Monoclinic Cu2HfSTe2 from first principles

Cu2HfSTe2 was modelled from Cu2ZrSTe2 (C2/m) by replacing Zr by Hf.

The geometry is from r2SCAN (our DFT code, 500 eV cutoff) under symmetry constraints. Single-point runs followed with the hybrid HSE06 (our DFT code).

Computing times, on virtual CPUs of a shared AMD EPYC server
Method | k-points | One run
r2SCAN (our DFT code) | 7×4×7 | 96 s on 2 CPUs
MS-B86bl (VASP) | 7×4×7 | not given
r2SCAN+D3(BJ) (our DFT code) | 7×4×7 | 57 s on 2 CPUs
HSE06 (our DFT code) | 4×2×4 | 2.8 min on 2 CPUs
HISS+SOC (our DFT code) | 4×2×4 | 5.3 min on 8 CPUs
One run is the wall time to compute the 12-atom cell from scratch, at fixed geometry with those k-points, plus any analysis of its bands, orbitals and charges, which differs between methods.

Spin-orbit coupling is left out of the properties listed below, though the crystal holds Te. The formation energy's elemental references include the S8 molecule. For the thermal conductivity, force constants were fitted to randomly displaced supercells, with k-meshes of their own, for the phonons' Boltzmann equation with three-phonon, four-phonon and isotope scattering. The crystal is perfect, ordered and at its 0 K volume, and conduction and scattering by electrons are left out. With r2SCAN or PBEsol, half of about 90 measured crystals came within a fifth and nine in ten within a factor of 2, not counting the softest and most anharmonic, for which no value is given. A random alloy can conduct several times less than an ordered one, and tens of times less if its masses differ widely. A learned potential lacks long-range dipole forces, and is typically 10 to 25% from DFT.

The crystal is monoclinic (C2/m). Its primitive cell in POSCAR format:
Cu2HfSTe2
1.0
0 3.988 0
-1.0646 0 7.149
9.7707 -1.994 0.008
S Cu Hf Te
2 4 2 4
Direct
0.0831 0.879 0.1662
0.9169 0.121 0.8338
0.0415 0.1613 0.083
0.9585 0.8387 0.917
0.2872 0.5772 0.5744
0.7128 0.4228 0.4256
0.3608 0.9499 0.7215
0.6392 0.0501 0.2785
0.2504 0.2162 0.5009
0.7496 0.7838 0.4991
0.421 0.6251 0.842
0.579 0.3749 0.158

At 0 K, r2SCAN finds no imaginary vibration at the zone centre.

Property | r2SCAN | HSE06
Band gap (eV) | 0.56 | 1.02
Formation energy (eV/atom) | −0.729 | n/a
Volume per atom (Å³) | 23.22 | n/a
Mean lattice thermal conductivity at 300 K (W/(m K)) | 2.92 | n/a

In r2SCAN the gap is indirect; the valence edge is mainly Te p and Cu d; the conduction edge is mainly Hf d. PBEsol in our DFT code disagrees on the band gap, giving 0.24 eV. Local-orbital PBEsol in the program CP2K disagrees on the band gap, giving 0.30 eV.